Trigonal YTi2N3 from first principles

YTi2N3 was derived from YZr2N3 (P-3m1) by replacing Zr by Ti.

Method
Structure relaxed by r2SCAN in our DFT code. Relaxed separately: PBEsol (our DFT code).

Computing times, on virtual CPUs of a shared AMD EPYC server
Method | k-points | One run
r2SCAN (our DFT code) | 14×14×5 | 29 s on 1 CPU
PBEsol (our DFT code) | 14×14×5 | 12 s on 1 CPU
r2SCAN+D3(BJ)-ATM (our DFT code) | 14×14×5 | 23 s on 1 CPU
SCAN+rVV10 (VASP) | 14×14×5 | not given
HSE06 (our DFT code) | 11×11×4 | 46 s on 2 CPUs
HSE03+SOC (our DFT code) | 11×11×4 | 1.7 min on 8 CPUs
RPA@r2SCAN (VASP) | n/a | not given
PBEsol+DMFT (w2dynamics) | 18×18×6 | not given
One run is the wall time to compute the 6-atom cell from scratch, at fixed geometry with those k-points, plus any analysis of its bands, orbitals and charges, which differs between methods. The RPA's time for a cell covers about twenty starts of its program, on the primitive cell and several k-meshes, which count as one run. DMFT's k-points and times are for primitive cells, which can have fewer atoms, and one run covers its bands and all the iterations of its loop.

The plasma energy is the unscreened one, from the bands' slopes on the Fermi surface, which was sampled on a fine grid of its own, and not on the k-mesh. It is not the plasmon's energy, which is shifted by transitions between bands. Among metals that have been measured, Drude fits to optical data mostly come within 10% of such values for simple and noble metals. They are up to about 40% lower for transition metals and their compounds, and lower still for strongly correlated ones. The mean over directions is a root mean square. The resistivity is only the part that phonons cause in a perfect, ordered crystal, by the Boltzmann equation with harmonic phonons and no thermal expansion. In tests, half of 74 compounds measured 1.1 to 2 times r2SCAN's value, or 1.2 to 2.1 times PBEsol's, in part from their defects. A quarter measured more, carbides often several times as much, and a few about a third less than was computed. The mean over directions is the inverse of the mean conductivity, and is near a polycrystal's value.

Properties
Method | Formation energy (eV/atom) | Volume per atom (Å³) | Resistivity from phonons at 300 K (mean over directions), in μΩ cm | Drude plasma energy (mean over directions), in eV
r2SCAN | −1.853 | 10.93 | n/a | 4.96
PBEsol | −1.811 | 10.69 | 24.3 | 5.23

It has no band gap in r2SCAN, and the states at the Fermi level are mainly Ti d. It has none in HSE06 or HSE03+SOC either. Dynamical mean-field theory (PBEsol+DMFT in w2dynamics; U = 4.6 eV and J = 0.57 eV on Ti d; a static U of 6 eV on N p) describes the paramagnet at 600 K. Such results depend on U and J, and some true Mott insulators stay metals. The paramagnet is a Fermi liquid. It has a mass enhancement of 1.2 and no large unscreened d moment.

Stability
At 0 K, r2SCAN finds an imaginary vibration in a supercell of 864 atoms, which may only come from too few k-points, though PBEsol finds no imaginary vibration in a supercell of 300 atoms. The RPA's numerical error is about 5 meV per atom in a crystal with a clear gap and 15 in one without, or at times three times that, so it doesn't resolve smaller differences. In RPA@r2SCAN (VASP), at the r2SCAN geometry, this crystal's formation energy from the elements is −1.716 eV/atom.

Structure
data_YTi2N3
_symmetry_space_group_name_H-M 'P-3m1'
_symmetry_Int_Tables_number 164
_cell_length_a 3.131
_cell_length_b 3.131
_cell_length_c 7.726
_cell_angle_alpha 90
_cell_angle_beta 90
_cell_angle_gamma 120
loop_
_atom_site_label
_atom_site_fract_x
_atom_site_fract_y
_atom_site_fract_z
N1 0 0 0.5
N2 0.6667 0.3333 0.1957
Y1 0 0 0
Ti1 0.3333 0.6667 0.3468